Relaxed structures: FePtNi

In FePtNi, every Pt atom was replaced by Co or Pd. Each began in the structure of FePtNi, and the atoms and the lattice relaxed within its symmetry.

FeCoNi (Amm2), spin-polarized, relaxed in PBEsol (VASP):
{"group": "Amm2", "cell": {"a": 3.49, "b": 3.486, "c": 10.502}, "sites": [["Co", "2a", 0, 0, 0.6726], ["Co", "2b", 0.5, 0, 0.8375], ["Fe", "2a", 0, 0, 0.0018], ["Fe", "2b", 0.5, 0, 0.1745], ["Ni", "2a", 0, 0, 0.3384], ["Ni", "2b", 0.5, 0, 0.5028]]}

FeCoNi (Amm2), held on the lattice of FePtNi, spin-polarized, relaxed in PBEsol (VASP):
{"group": "Amm2", "cell": {"a": 3.718, "b": 3.634, "c": 11.023}, "sites": [["Co", "2a", 0, 0, 0.6738], ["Co", "2b", 0.5, 0, 0.8371], ["Fe", "2a", 0, 0, 0.9999], ["Fe", "2b", 0.5, 0, 0.1763], ["Ni", "2a", 0, 0, 0.339], ["Ni", "2b", 0.5, 0, 0.5015]]}
